Relaxed structures: PdNi3Si4

Biaxial strain was applied to PdNi3Si4 in the (100) plane. Positive strain is tensile. Indices refer to the conventional cell of the ordered crystal (Amm2). On the tetragonal axes of the simpler crystal in which Ni and Pd aren't told apart, (100) is of the type {100}. The atoms and the rest of the lattice relaxed, so that the only stress is the imposed one.

PdNi3Si4 (Amm2), relaxed in r2SCAN (our DFT code):
{"group": "Amm2", "cell": {"a": 3.301, "b": 6.153, "c": 9.511}, "sites": [["Ni", "2b", 0.5, 0, 0.0801], ["Ni", "4d", 0, 0.239, 0.9183], ["Pd", "2b", 0.5, 0, 0.5759], ["Si", "2b", 0.5, 0, 0.3247], ["Si", "2b", 0.5, 0, 0.8339], ["Si", "4d", 0, 0.2354, 0.1743]]}

PdNi3Si4 (Amm2), relaxed in optPBE-vdW (VASP):
{"group": "Amm2", "cell": {"a": 3.28, "b": 6.442, "c": 9.614}, "sites": [["Ni", "2b", 0.5, 0, 0.0809], ["Ni", "4d", 0, 0.2416, 0.9174], ["Pd", "2b", 0.5, 0, 0.5774], ["Si", "2b", 0.5, 0, 0.3254], ["Si", "2b", 0.5, 0, 0.8355], ["Si", "4d", 0, 0.2371, 0.173]]}

PdNi3Si4 (Amm2), relaxed in r2SCAN+rVV10 (our DFT code):
{"group": "Amm2", "cell": {"a": 3.296, "b": 6.121, "c": 9.501}, "sites": [["Ni", "2b", 0.5, 0, 0.0798], ["Ni", "4d", 0, 0.2391, 0.9186], ["Pd", "2b", 0.5, 0, 0.5757], ["Si", "2b", 0.5, 0, 0.3247], ["Si", "2b", 0.5, 0, 0.8338], ["Si", "4d", 0, 0.2354, 0.1744]]}

PdNi3Si4 (Amm2), -2% biaxial strain in the (100) plane, relaxed in r2SCAN (our DFT code):
{"group": "Amm2", "cell": {"a": 3.386, "b": 6.029, "c": 9.321}, "sites": [["Ni", "2b", 0.5, 0, 0.0794], ["Ni", "4d", 0, 0.2368, 0.9199], ["Pd", "2b", 0.5, 0, 0.5749], ["Si", "2b", 0.5, 0, 0.3238], ["Si", "2b", 0.5, 0, 0.8337], ["Si", "4d", 0, 0.2346, 0.1742]]}

PdNi3Si4 (Amm2), -2% biaxial strain in the (100) plane, relaxed in PBEsol (our DFT code):
{"group": "Amm2", "cell": {"a": 3.382, "b": 5.996, "c": 9.334}, "sites": [["Ni", "2b", 0.5, 0, 0.0794], ["Ni", "4d", 0, 0.2371, 0.92], ["Pd", "2b", 0.5, 0, 0.5748], ["Si", "2b", 0.5, 0, 0.3244], ["Si", "2b", 0.5, 0, 0.8339], ["Si", "4d", 0, 0.2361, 0.1738]]}

PdNi3Si4 (Amm2), -2% biaxial strain in the (100) plane, relaxed in optPBE-vdW (VASP):
{"group": "Amm2", "cell": {"a": 3.371, "b": 6.312, "c": 9.423}, "sites": [["Ni", "2b", 0.5, 0, 0.08], ["Ni", "4d", 0, 0.2397, 0.9191], ["Pd", "2b", 0.5, 0, 0.5763], ["Si", "2b", 0.5, 0, 0.3243], ["Si", "2b", 0.5, 0, 0.8351], ["Si", "4d", 0, 0.2366, 0.1731]]}

PdNi3Si4 (Amm2), -2% biaxial strain in the (100) plane, relaxed in r2SCAN+rVV10 (our DFT code):
{"group": "Amm2", "cell": {"a": 3.382, "b": 6.0, "c": 9.31}, "sites": [["Ni", "2b", 0.5, 0, 0.0792], ["Ni", "4d", 0, 0.2367, 0.9201], ["Pd", "2b", 0.5, 0, 0.5747], ["Si", "2b", 0.5, 0, 0.3238], ["Si", "2b", 0.5, 0, 0.8335], ["Si", "4d", 0, 0.2347, 0.1743]]}

PdNi3Si4 (Amm2), -1% biaxial strain in the (100) plane, relaxed in r2SCAN (our DFT code):
{"group": "Amm2", "cell": {"a": 3.342, "b": 6.091, "c": 9.416}, "sites": [["Ni", "2b", 0.5, 0, 0.0797], ["Ni", "4d", 0, 0.2384, 0.9191], ["Pd", "2b", 0.5, 0, 0.5755], ["Si", "2b", 0.5, 0, 0.3243], ["Si", "2b", 0.5, 0, 0.8339], ["Si", "4d", 0, 0.2352, 0.1742]]}

PdNi3Si4 (Amm2), -1% biaxial strain in the (100) plane, relaxed in PBEsol (our DFT code):
{"group": "Amm2", "cell": {"a": 3.337, "b": 6.058, "c": 9.429}, "sites": [["Ni", "2b", 0.5, 0, 0.0797], ["Ni", "4d", 0, 0.2388, 0.9193], ["Pd", "2b", 0.5, 0, 0.5753], ["Si", "2b", 0.5, 0, 0.3249], ["Si", "2b", 0.5, 0, 0.8341], ["Si", "4d", 0, 0.2365, 0.1737]]}

PdNi3Si4 (Amm2), -1% biaxial strain in the (100) plane, relaxed in optPBE-vdW (VASP):
{"group": "Amm2", "cell": {"a": 3.328, "b": 6.377, "c": 9.519}, "sites": [["Ni", "2b", 0.5, 0, 0.0804], ["Ni", "4d", 0, 0.2406, 0.9183], ["Pd", "2b", 0.5, 0, 0.5768], ["Si", "2b", 0.5, 0, 0.3248], ["Si", "2b", 0.5, 0, 0.8353], ["Si", "4d", 0, 0.2368, 0.173]]}

PdNi3Si4 (Amm2), -1% biaxial strain in the (100) plane, relaxed in r2SCAN+rVV10 (our DFT code):
{"group": "Amm2", "cell": {"a": 3.337, "b": 6.061, "c": 9.405}, "sites": [["Ni", "2b", 0.5, 0, 0.0795], ["Ni", "4d", 0, 0.2384, 0.9193], ["Pd", "2b", 0.5, 0, 0.5753], ["Si", "2b", 0.5, 0, 0.3243], ["Si", "2b", 0.5, 0, 0.8338], ["Si", "4d", 0, 0.2352, 0.1742]]}

PdNi3Si4 (Amm2), +1% biaxial strain in the (100) plane, relaxed in r2SCAN (our DFT code):
{"group": "Amm2", "cell": {"a": 3.256, "b": 6.214, "c": 9.606}, "sites": [["Ni", "2b", 0.5, 0, 0.0806], ["Ni", "4d", 0, 0.2399, 0.9175], ["Pd", "2b", 0.5, 0, 0.5764], ["Si", "2b", 0.5, 0, 0.3253], ["Si", "2b", 0.5, 0, 0.8339], ["Si", "4d", 0, 0.2357, 0.1745]]}

PdNi3Si4 (Amm2), +1% biaxial strain in the (100) plane, relaxed in PBEsol (our DFT code):
{"group": "Amm2", "cell": {"a": 3.248, "b": 6.18, "c": 9.62}, "sites": [["Ni", "2b", 0.5, 0, 0.0805], ["Ni", "4d", 0, 0.2403, 0.9178], ["Pd", "2b", 0.5, 0, 0.5761], ["Si", "2b", 0.5, 0, 0.3259], ["Si", "2b", 0.5, 0, 0.8342], ["Si", "4d", 0, 0.2369, 0.1739]]}

PdNi3Si4 (Amm2), +1% biaxial strain in the (100) plane, relaxed in optPBE-vdW (VASP):
{"group": "Amm2", "cell": {"a": 3.237, "b": 6.506, "c": 9.711}, "sites": [["Ni", "2b", 0.5, 0, 0.0813], ["Ni", "4d", 0, 0.2424, 0.9165], ["Pd", "2b", 0.5, 0, 0.5779], ["Si", "2b", 0.5, 0, 0.326], ["Si", "2b", 0.5, 0, 0.8357], ["Si", "4d", 0, 0.2372, 0.173]]}

PdNi3Si4 (Amm2), +1% biaxial strain in the (100) plane, relaxed in r2SCAN+rVV10 (our DFT code):
{"group": "Amm2", "cell": {"a": 3.251, "b": 6.184, "c": 9.595}, "sites": [["Ni", "2b", 0.5, 0, 0.0803], ["Ni", "4d", 0, 0.2399, 0.9178], ["Pd", "2b", 0.5, 0, 0.5761], ["Si", "2b", 0.5, 0, 0.3252], ["Si", "2b", 0.5, 0, 0.8338], ["Si", "4d", 0, 0.2357, 0.1745]]}

PdNi3Si4 (Amm2), +2% biaxial strain in the (100) plane, relaxed in r2SCAN (our DFT code):
{"group": "Amm2", "cell": {"a": 3.207, "b": 6.275, "c": 9.701}, "sites": [["Ni", "2b", 0.5, 0, 0.0811], ["Ni", "4d", 0, 0.2409, 0.9166], ["Pd", "2b", 0.5, 0, 0.5768], ["Si", "2b", 0.5, 0, 0.3257], ["Si", "2b", 0.5, 0, 0.8339], ["Si", "4d", 0, 0.2361, 0.1747]]}

PdNi3Si4 (Amm2), +2% biaxial strain in the (100) plane, relaxed in PBEsol (our DFT code):
{"group": "Amm2", "cell": {"a": 3.202, "b": 6.241, "c": 9.715}, "sites": [["Ni", "2b", 0.5, 0, 0.0808], ["Ni", "4d", 0, 0.2413, 0.917], ["Pd", "2b", 0.5, 0, 0.5765], ["Si", "2b", 0.5, 0, 0.3264], ["Si", "2b", 0.5, 0, 0.8342], ["Si", "4d", 0, 0.2371, 0.1741]]}

PdNi3Si4 (Amm2), +2% biaxial strain in the (100) plane, relaxed in optPBE-vdW (VASP):
{"group": "Amm2", "cell": {"a": 3.18, "b": 6.57, "c": 9.808}, "sites": [["Ni", "2b", 0.5, 0, 0.0818], ["Ni", "4d", 0, 0.2435, 0.9156], ["Pd", "2b", 0.5, 0, 0.5785], ["Si", "2b", 0.5, 0, 0.3266], ["Si", "2b", 0.5, 0, 0.836], ["Si", "4d", 0, 0.2374, 0.1729]]}

PdNi3Si4 (Amm2), +2% biaxial strain in the (100) plane, relaxed in r2SCAN+rVV10 (our DFT code):
{"group": "Amm2", "cell": {"a": 3.202, "b": 6.245, "c": 9.69}, "sites": [["Ni", "2b", 0.5, 0, 0.0807], ["Ni", "4d", 0, 0.2408, 0.9169], ["Pd", "2b", 0.5, 0, 0.5765], ["Si", "2b", 0.5, 0, 0.3257], ["Si", "2b", 0.5, 0, 0.8338], ["Si", "4d", 0, 0.2361, 0.1747]]}

PdNi3Si4 (Amm2), +2% biaxial strain in the (100) plane, other dimensions held, relaxed in r2SCAN (our DFT code):
{"group": "Amm2", "cell": {"a": 3.301, "b": 6.275, "c": 9.701}, "sites": [["Ni", "2b", 0.5, 0, 0.0818], ["Ni", "4d", 0, 0.2398, 0.9164], ["Pd", "2b", 0.5, 0, 0.5772], ["Si", "2b", 0.5, 0, 0.3259], ["Si", "2b", 0.5, 0, 0.8348], ["Si", "4d", 0, 0.2356, 0.1738]]}

PdNi3Si4 (Amm2), +2% biaxial strain in the (100) plane, other dimensions held, relaxed in PBEsol (our DFT code):
{"group": "Amm2", "cell": {"a": 3.294, "b": 6.241, "c": 9.715}, "sites": [["Ni", "2b", 0.5, 0, 0.0815], ["Ni", "4d", 0, 0.2403, 0.9168], ["Pd", "2b", 0.5, 0, 0.5768], ["Si", "2b", 0.5, 0, 0.3265], ["Si", "2b", 0.5, 0, 0.835], ["Si", "4d", 0, 0.2369, 0.1732]]}

PdNi3Si4 (Amm2), +2% biaxial strain in the (100) plane, other dimensions held, relaxed in optPBE-vdW (VASP):
{"group": "Amm2", "cell": {"a": 3.28, "b": 6.57, "c": 9.808}, "sites": [["Ni", "2b", 0.5, 0, 0.0825], ["Ni", "4d", 0, 0.2425, 0.9155], ["Pd", "2b", 0.5, 0, 0.5788], ["Si", "2b", 0.5, 0, 0.3267], ["Si", "2b", 0.5, 0, 0.8366], ["Si", "4d", 0, 0.2372, 0.1723]]}

PdNi3Si4 (Amm2), +2% biaxial strain in the (100) plane, other dimensions held, relaxed in r2SCAN+rVV10 (our DFT code):
{"group": "Amm2", "cell": {"a": 3.295, "b": 6.245, "c": 9.69}, "sites": [["Ni", "2b", 0.5, 0, 0.0814], ["Ni", "4d", 0, 0.2398, 0.9168], ["Pd", "2b", 0.5, 0, 0.5769], ["Si", "2b", 0.5, 0, 0.3259], ["Si", "2b", 0.5, 0, 0.8347], ["Si", "4d", 0, 0.2357, 0.1739]]}
